Relaxed structures: HfZrO4

One point defect at a time was put into HfZrO4: O vacancy (site 3 of 4); Hf vacancy; Zr-on-Hf antisite. The perfect cell has 24 atoms. Its lattice was held, and the atoms relaxed.

HfZrO4 (P21/m), relaxed in PBE (VASP):
{"group": "P2_1/m", "cell": {"a": 5.254, "b": 3.607, "c": 7.209, "beta": 90.0}, "sites": [["Hf", "2e", 0.2515, 0.75, 0.876], ["O", "2e", 0.0546, 0.75, 0.1234], ["O", "2e", 0.057, 0.75, 0.6266], ["O", "2e", 0.4429, 0.25, 0.8778], ["O", "2e", 0.4455, 0.25, 0.3722], ["Zr", "2e", 0.2487, 0.75, 0.374]]}

A neutral O vacancy (site 3 of 4) in HfZrO4 (P21/m), 24-atom cell, relaxed in PBE (VASP):
23
Lattice="-5.2538 3.6071 0.0001 5.2538 3.6071 -0.0001 0.0002 -3.6071 -7.2088" pbc="T T T"
O -2.329 0.854 -6.43
O 2.925 0.95 -6.43
O 0.298 -2.669 -6.317
Hf -1.271 -0.902 -6.296
O 0.298 0.865 -6.317
Hf -1.367 2.705 -6.339
O -2.906 2.705 -4.614
O -0.3 2.705 -4.561
O -0.295 -0.902 -4.467
Zr -3.975 0.897 -4.51
Zr 1.279 0.907 -4.51
O 2.353 2.705 -4.462
O 0.298 0.91 -2.692
Zr -1.296 2.705 -2.688
Zr 3.925 2.705 -2.657
O 0.298 4.501 -2.692
O -2.353 0.927 -2.598
O 2.901 0.877 -2.598
Hf 1.363 0.828 -0.901
O -0.395 2.705 -0.896
O 2.321 2.705 -0.875
Hf 1.363 4.582 -0.901
O -0.208 6.312 -0.873

A neutral Hf vacancy in HfZrO4 (P21/m), 24-atom cell, spin-polarized, relaxed in PBE (VASP):
23
Lattice="-5.2538 3.6071 0.0001 5.2538 3.6071 -0.0001 0.0002 -3.6071 -7.2088" pbc="T T T"
Hf -1.223 -0.956 -6.438
O 0.091 0.902 -6.377
Hf -1.223 2.759 -6.438
O 0.455 -2.705 -6.319
O 2.95 0.902 -6.24
O -2.08 0.902 -5.916
Zr 1.252 0.902 -4.7
O -0.314 -1.009 -4.559
O -0.314 2.813 -4.559
Zr -3.893 0.902 -4.396
O 2.286 2.609 -4.349
O -2.968 2.801 -4.348
O 0.191 0.902 -2.905
O -2.389 0.902 -2.782
Zr -1.337 2.662 -2.753
Zr 3.917 2.749 -2.753
O 0.066 4.509 -2.777
O 2.814 0.902 -2.461
Hf 1.142 0.902 -1.076
O -0.26 2.485 -0.99
O -0.26 6.533 -0.99
O 2.517 2.479 -0.743
O -2.737 2.932 -0.742

A neutral Zr-on-Hf antisite in HfZrO4 (P21/m), 24-atom cell, relaxed in PBE (VASP):
24
Lattice="-5.2538 3.6071 0.0001 5.2538 3.6071 -0.0001 0.0002 -3.6071 -7.2088" pbc="T T T"
O 0.287 -2.705 -6.316
Hf -1.321 -0.9 -6.311
O -2.33 0.902 -6.318
O 0.276 0.902 -6.311
O 2.93 0.902 -6.316
Hf -1.321 2.704 -6.311
O -0.296 -0.901 -4.517
Zr -3.943 0.902 -4.517
Zr 1.31 0.902 -4.509
O -2.911 2.706 -4.526
O -0.296 2.705 -4.517
O 2.343 2.705 -4.526
O -2.338 0.902 -2.695
O 0.299 0.902 -2.695
O 2.91 0.902 -2.692
Zr -1.307 2.707 -2.7
Zr 3.947 2.704 -2.7
O 0.288 4.509 -2.701
Hf 1.312 0.902 -0.894
O -2.918 2.717 -0.881
O -0.289 2.69 -0.89
O 2.336 2.694 -0.881
Zr 1.322 4.509 -0.894
O -0.289 6.327 -0.89
